Relaxed structures: SbTe3

Hydrostatic pressure was applied to SbTe3. The atoms and the lattice relaxed at each pressure.

SbTe3 (R3m), at 2 GPa, relaxed in PBEsol (GPAW):
{"group": "R3m", "cell": {"a": 4.021, "c": 24.681}, "sites": [["Sb", "3a", 0, 0, 0.3928], ["Te", "3a", 0, 0, 0.2234], ["Te", "3a", 0, 0, 0.8035], ["Te", "3a", 0, 0, 0.9788]]}

SbTe3 (R3m), at 4 GPa, relaxed in PBEsol (GPAW):
{"group": "R3m", "cell": {"a": 3.925, "c": 24.958}, "sites": [["Sb", "3a", 0, 0, 0.3926], ["Te", "3a", 0, 0, 0.2236], ["Te", "3a", 0, 0, 0.8039], ["Te", "3a", 0, 0, 0.9784]]}

SbTe3 (R3m), at 8 GPa, relaxed in PBEsol (GPAW):
{"group": "R3m", "cell": {"a": 3.753, "c": 25.529}, "sites": [["Sb", "3a", 0, 0, 0.3922], ["Te", "3a", 0, 0, 0.2239], ["Te", "3a", 0, 0, 0.8047], ["Te", "3a", 0, 0, 0.9777]]}
